Crystal record: MgMoTeO6 (P312)

This crystal was built from MgMnTeO6 (P312; itself a constructed crystal) by replacing Mn by Mo.

How was it computed?
Our DFT code relaxed the cell in PBEsol, with our DFT code's soft PAW datasets, plane waves to 420 eV, Gaussian smearing of 0.1 eV. A copy was also relaxed with the hybrid HSE06 (our DFT code) and LDA+U (VASP; U = 3.9 eV on Mn d, U = 3.5 eV on Mo d).

Computing times, on virtual CPUs of a shared AMD EPYC server
Method | k-points | One run
PBEsol (our DFT code) | 7×7×7 | 34 s on 1 CPU
LDA+U (VASP) | 7×7×7 | not given
r2SCAN (our DFT code) | 7×7×7 | 30 s on 1 CPU
mBEEF (VASP) | 7×7×7 | not given
HSE06 (our DFT code) | 7×7×7 | 70 s on 4 CPUs
HSEsol (our DFT code) | 7×7×7 | 64 s on 4 CPUs
PBEsol+DMFT (w2dynamics) | 10×10×10 | not given
One run is the wall time to compute the 9-atom cell from scratch, at fixed geometry with those k-points, plus any analysis of its bands, orbitals and charges, which differs between methods. DMFT's k-points and times are for primitive cells, which can have fewer atoms, and one run covers its bands and all the iterations of its loop.

A machine-learned potential finds that this structure, once disturbed, distorts and gains at least 57 meV per atom. Spin-orbit coupling is left out of the properties listed below, though the crystal holds Te.

Where are the atoms?
data_MgMoTeO6
_symmetry_space_group_name_H-M 'P312'
_symmetry_Int_Tables_number 149
_cell_length_a 5.271
_cell_length_b 5.271
_cell_length_c 4.434
_cell_angle_alpha 90
_cell_angle_beta 90
_cell_angle_gamma 120
loop_
_atom_site_label
_atom_site_fract_x
_atom_site_fract_y
_atom_site_fract_z
O1 0.3333 0.3578 0.2634
Mg1 0 0 0
Mo1 0.3333 0.6667 0.5
Te1 0.6667 0.3333 0.5

What is known of its stability?
At 0 K, PBEsol finds it unstable, with imaginary vibration at the zone centre (down to 156i cm⁻¹).

What does the calculation predict?
Band gap (eV): PBEsol gives 1.36, HSE06 gives 1.97, LDA+U gives 1.46
Formation energy (eV/atom): PBEsol gives −1.771, HSE06 gives −1.616
Volume per atom (Å³): PBEsol gives 11.86, HSE06 gives 11.85, LDA+U gives 11.51
Bulk modulus (GPa): PBEsol gives 118, LDA+U gives 132

In PBEsol the gap is nearly direct; the conduction edge is mainly Mo d. Dynamical mean-field theory (PBEsol+DMFT in w2dynamics; U = 3.7 eV and J = 0.53 eV on Mo d; a static U of 8 eV on O p and 2 eV on Te p) describes the paramagnet at 600 K. Such results depend on U and J, and a gap is typically 0.6 eV off. The paramagnet is an insulator, whose states are 33% Mo d just below the gap and 72% just above. It has a gap of about 1.2 eV and no large unscreened d moment.

What has been measured?
A sample of this composition has been made, with a cell that fits P21212 (Zhang et al., 2012).